Relaxed structures: Pb4Zr2Sb2O13

Hydrostatic pressure was applied to Pb4Zr2Sb2O13. The atoms and the lattice relaxed at each pressure.

Pb4Zr2Sb2O13 (Imm2), at 3 GPa, relaxed in r2SCAN (VASP):
{"group": "Imm2", "cell": {"a": 7.499, "b": 7.522, "c": 10.625}, "sites": [["O", "2a", 0, 0, 0.4216], ["O", "2a", 0, 0, 0.8133], ["O", "2b", 0, 0.5, 0.1833], ["O", "2b", 0, 0.5, 0.5851], ["O", "2b", 0, 0.5, 0.8805], ["O", "8e", 0.2038, 0.1873, 0.625], ["O", "8e", 0.2063, 0.3101, 0.3728], ["Pb", "4c", 0.2484, 0.5, 0.7492], ["Pb", "4d", 0, 0.2466, 0.0019], ["Sb", "4c", 0.2493, 0, 0.7491], ["Zr", "4d", 0, 0.2493, 0.4998]]}

Pb4Zr2Sb2O13 (Imm2), at 3 GPa, relaxed in PBEsol (VASP):
{"group": "Imm2", "cell": {"a": 7.491, "b": 7.494, "c": 10.601}, "sites": [["O", "2a", 0, 0, 0.1808], ["O", "2a", 0, 0, 0.5847], ["O", "2a", 0, 0, 0.8805], ["O", "2b", 0, 0.5, 0.4209], ["O", "2b", 0, 0.5, 0.8158], ["O", "8e", 0.2041, 0.3107, 0.6245], ["O", "8e", 0.2065, 0.1918, 0.3732], ["Pb", "4c", 0.2486, 0, 0.7495], ["Pb", "4d", 0, 0.2538, 0.0024], ["Sb", "4c", 0.2493, 0.5, 0.7491], ["Zr", "4d", 0, 0.2504, 0.4997]]}

Pb4Zr2Sb2O13 (Imm2), at 6 GPa, relaxed in r2SCAN (VASP):
{"group": "Imm2", "cell": {"a": 7.458, "b": 7.468, "c": 10.561}, "sites": [["O", "2a", 0, 0, 0.4203], ["O", "2a", 0, 0, 0.8132], ["O", "2b", 0, 0.5, 0.1831], ["O", "2b", 0, 0.5, 0.5858], ["O", "2b", 0, 0.5, 0.8812], ["O", "8e", 0.2045, 0.1879, 0.6246], ["O", "8e", 0.2072, 0.3091, 0.3728], ["Pb", "4c", 0.2496, 0.5, 0.7494], ["Pb", "4d", 0, 0.2451, 0.0027], ["Sb", "4c", 0.2493, 0, 0.749], ["Zr", "4d", 0, 0.2497, 0.4997]]}

Pb4Zr2Sb2O13 (Imm2), at 6 GPa, relaxed in PBEsol (VASP):
{"group": "Imm2", "cell": {"a": 7.438, "b": 7.449, "c": 10.535}, "sites": [["O", "2a", 0, 0, 0.3193], ["O", "2a", 0, 0, 0.6189], ["O", "2a", 0, 0, 0.9144], ["O", "2b", 0, 0.5, 0.1842], ["O", "2b", 0, 0.5, 0.5805], ["O", "8e", 0.1899, 0.2951, 0.3759], ["O", "8e", 0.1928, 0.2075, 0.1267], ["Pb", "4c", 0.2446, 0.5, 0.9968], ["Pb", "4d", 0, 0.2498, 0.7505], ["Sb", "4d", 0, 0.2507, 0.251], ["Zr", "4c", 0.2498, 0.5, 0.5004]]}

Pb4Zr2Sb2O13 (Imm2), at 9 GPa, relaxed in r2SCAN (VASP):
{"group": "Imm2", "cell": {"a": 7.418, "b": 7.422, "c": 10.502}, "sites": [["O", "2a", 0, 0, 0.4193], ["O", "2a", 0, 0, 0.8132], ["O", "2b", 0, 0.5, 0.0867], ["O", "2b", 0, 0.5, 0.3817], ["O", "2b", 0, 0.5, 0.683], ["O", "8e", 0.1884, 0.2052, 0.6243], ["O", "8e", 0.1916, 0.292, 0.8728], ["Pb", "4c", 0.2437, 0, 0.0034], ["Pb", "4d", 0, 0.2495, 0.2493], ["Sb", "4d", 0, 0.2493, 0.7489], ["Zr", "4c", 0.2499, 0, 0.4996]]}

Pb4Zr2Sb2O13 (Imm2), at 9 GPa, relaxed in PBEsol (VASP):
{"group": "Imm2", "cell": {"a": 7.386, "b": 7.412, "c": 10.474}, "sites": [["O", "2a", 0, 0, 0.3195], ["O", "2a", 0, 0, 0.6184], ["O", "2a", 0, 0, 0.9134], ["O", "2b", 0, 0.5, 0.1843], ["O", "2b", 0, 0.5, 0.5817], ["O", "8e", 0.1905, 0.2944, 0.3762], ["O", "8e", 0.1936, 0.2085, 0.1266], ["Pb", "4c", 0.2432, 0.5, 0.9962], ["Pb", "4d", 0, 0.2508, 0.7507], ["Sb", "4d", 0, 0.2507, 0.251], ["Zr", "4c", 0.25, 0, 0.0005]]}
